Crystal record: Mg3PtPd (Cmcm)

The starting structure is a calculated one from the Alexandria database (agm005812917).

Method
Our DFT code relaxed the cell in r2SCAN, with our DFT code's soft PAW datasets, plane waves to 500 eV, Gaussian smearing of 0.1 eV. A copy was also relaxed with PBEsol (our DFT code) and the machine-learned potential PET-MAD-S 1.6.

Computing times, on virtual CPUs of a shared AMD EPYC server
Method | k-points | One run
r2SCAN (our DFT code) | 7×7×7 | 93 s on 1 CPU
r2SCAN (VASP) | 7×7×7 | not given
PBEsol (our DFT code) | 7×7×7 | 55 s on 1 CPU
r2SCAN+SOC (our DFT code) | 7×7×7 | 1.8 min on 2 CPUs
OFR2 (VASP) | 7×7×7 | not given
HSE06 (our DFT code) | 7×7×7 | 87 s on 8 CPUs
PET-MAD-S 1.6 | n/a | under 1 s on 1 CPU
One run is the wall time to compute the 10-atom cell from scratch, at fixed geometry with those k-points, plus any analysis of its bands, orbitals and charges, which differs between methods.

The density of states is a broadened average over interpolated bands, and can be 20% or more from the value at the Fermi level itself.

Structure
The crystal is orthorhombic (Cmcm). Its primitive cell in POSCAR format:
Mg3PtPd
1.0
2.287 -7.9757 0
2.287 7.9757 0
0 0 4.5709
Mg Pd Pt
6 2 2
Direct
0.937 0.063 0.75
0.063 0.937 0.25
0.7503 0.2497 0.75
0.2497 0.7503 0.25
0.5641 0.4359 0.75
0.4359 0.5641 0.25
0.3468 0.6532 0.75
0.6532 0.3468 0.25
0.1513 0.8487 0.75
0.8487 0.1513 0.25

Properties
Property | r2SCAN | PBEsol | PET-MAD-S 1.6
Formation energy (eV/atom) | −0.688 | −0.634 | −0.692
Volume per atom (Å³) | 16.67 | 16.53 | 16.66
Bulk modulus (GPa) | n/a | n/a | 80
Density of states at E_F (states/eV per atom) | 0.35 | 0.36 | n/a
Highest phonon at Γ (cm⁻¹) | n/a | 313 | 316

It has no band gap in r2SCAN. It has none in HSE06 either. The force field EAM has no result, as its cell changes shape by over a third as it relaxes.

Stability
At 0 K, PET-MAD-S 1.6 finds no imaginary vibration in a supercell of 80 atoms.